Orthorhombic MgZn2S2Te from first principles

The starting structure is that of ZnS (F-43m), with 1/3 of the Zn replaced by Mg and 1/3 of the S replaced by Te in one ordered arrangement.

We optimised the atoms and lattice with plane-wave PBE in VASP, keeping the symmetry. We then ran the hybrid HSE06@PBE (GPAW) and r2SCAN+D3(BJ) (GPAW) on the result. For comparison we relaxed it with the machine-learned potential MACE-MPA-0.

Computing times, on virtual CPUs of a shared server
Method | k-points | One run
PBE (VASP) | 6×6×6 | not given
r2SCAN+D3(BJ) (GPAW) | 6×6×6 | 11 min on 4 CPUs
HSE06@PBE (GPAW) | 4×4×4 | 17 min on 2 CPUs
MACE-MPA-0 | n/a | under 1 s on 1 CPU
One run is the wall time to compute the 6-atom cell from scratch, at fixed geometry with those k-points, plus any analysis of its bands, orbitals and charges, which differs between methods.

Spin-orbit coupling is left out of the properties listed below, though the crystal holds Te. The formation energy's elemental references include the S8 molecule. In r2SCAN+D3(BJ), the valence edge lies off the points of symmetry and was only roughly located, which at times puts the hole mass 10% or more off.

Orthorhombic, Imm2 (No. 44), with a = 4.069 Å, b = 4.118 Å, c = 17.321 Å
Mg 2a (0, 0, 0.9834)
S 2b (0, 1/2, 0.2585), 2b (1/2, 0, 0.4043)
Zn 2a (0, 0, 0.3301), 2a (0, 0, 0.6836)
Te 2b (1/2, 0, 0.0902)

Mg has 2 S at 2.47 and 2 Te at 2.75 Å.

Property | Method and value
Band gap (eV) | PBE gives 1.06, HSE06@PBE gives 1.83, r2SCAN+D3(BJ) gives 1.56
Formation energy (eV/atom) | PBE gives −0.798, MACE-MPA-0 gives −0.810
Volume per atom (Å³) | PBE gives 24.19, MACE-MPA-0 gives 24.30
Bulk modulus (GPa) | PBE gives 54, MACE-MPA-0 gives 51
Harmonic-mean electron mass (m_e) | PBE gives 0.162, r2SCAN+D3(BJ) gives 0.195
Harmonic-mean hole mass (m_e) | PBE gives 0.60, r2SCAN+D3(BJ) gives 0.61
Shear modulus (GPa) | PBE gives 22, MACE-MPA-0 gives 19
Debye temperature from elasticity (K) | PBE gives 274, MACE-MPA-0 gives 253

In PBE the gap is indirect; the valence edge is mainly Te p; the conduction edge is mainly Zn s and S s.

At 0 K, PBE finds no imaginary vibration at the zone centre.